AuScI4 (C2/m)

This crystal was derived from AuInBr4 (C2/m; itself made from CdCl2 by substitution) by replacing In by Sc, then replacing Br by I.

Method
We optimised the atoms and lattice with plane-wave PBE+D3(BJ) in VASP, keeping the symmetry. We then ran the hybrid PBE0 (VASP) on the result. For comparison we relaxed it with the machine-learned potential PET-MAD-S 1.6+D3(BJ).

Computing times, on virtual CPUs of a shared server
Method | k-points | One run
PBE+D3(BJ) (VASP) | 7×7×4 | 4.4 min on 1 CPU
r2SCAN+rVV10 (VASP) | 7×7×4 | 8.8 min on 2 CPUs
PBE0 (VASP) | 4×4×2 | 7.6 min on 6 CPUs
PET-MAD-S 1.6+D3(BJ) | n/a | under 1 s on 1 CPU
One run is the wall time to compute the 6-atom cell from scratch, at fixed geometry with those k-points, plus any analysis of its bands, orbitals and charges, which differs between methods.

A machine-learned potential finds that this structure, once disturbed, distorts and gains at least 59 meV per atom. Spin-orbit coupling is left out of the properties listed below, though the crystal holds I. The formation energy's elemental references include the I2 molecule.

Structure
The crystal is monoclinic (C2/m). Its primitive cell in fractional coordinates:
a, b, c = 7.108, 7.108, 7.489 Å; α, β, γ = 96.67°, 96.67°, 33.77°
I 0.8851 0.8851 0.6472
I 0.6312 0.6312 0.8969
I 0.3688 0.3688 0.1031
I 0.1149 0.1149 0.3528
Sc 0 0 0
Au 0.5 0.5 0.5

Sc has 6 I at 2.89 to 2.90 Å; Au has 6 I at 2.89 to 3.28 Å.

Properties
Band gap (eV): PBE+D3(BJ) gives 0.33, PBE0 gives 1.89
Formation energy (eV/atom): PBE+D3(BJ) gives −1.018, PET-MAD-S 1.6+D3(BJ) gives −1.106
Volume per atom (Å³): PBE+D3(BJ) gives 34.80, PET-MAD-S 1.6+D3(BJ) gives 34.05
Harmonic-mean hole mass (m_e): PBE+D3(BJ) gives 0.59

In PBE+D3(BJ) the gap is nearly direct; the valence edge is mainly I p and Au d; the conduction edge is mainly Sc d.

Stability
At 0 K, PET-MAD-S 1.6+D3(BJ) finds a vibration that is very soft or unstable.